Relaxed structures: TiTaGe2Si2

In TiTaGe2Si2, every Ta atom was replaced by Nb, Hf or W. Each began in the structure of TiTaGe2Si2, and the atoms and the lattice relaxed within its symmetry.

TiHfGe2Si2 (C2), relaxed in PBEsol:
{"group": "C2", "cell": {"a": 4.991, "b": 8.535, "c": 5.057, "beta": 119.55}, "sites": [["Ge", "2a", 0, 0.1638, 0], ["Ge", "2b", 0, 0.584, 0.5], ["Hf", "2b", 0, 0.2509, 0.5], ["Si", "2a", 0, 0.8416, 0], ["Si", "2b", 0, 0.9113, 0.5], ["Ti", "2a", 0, 0.4984, 0]]}

TiHfGe2Si2 (C2), held on the lattice of TiTaGe2Si2, relaxed in PBEsol:
{"group": "C2", "cell": {"a": 4.869, "b": 8.417, "c": 4.978, "beta": 119.22}, "sites": [["Ge", "2a", 0, 0.1634, 0], ["Ge", "2b", 0, 0.5838, 0.5], ["Hf", "2b", 0, 0.2509, 0.5], ["Si", "2a", 0, 0.8419, 0], ["Si", "2b", 0, 0.9115, 0.5], ["Ti", "2a", 0, 0.4984, 0]]}
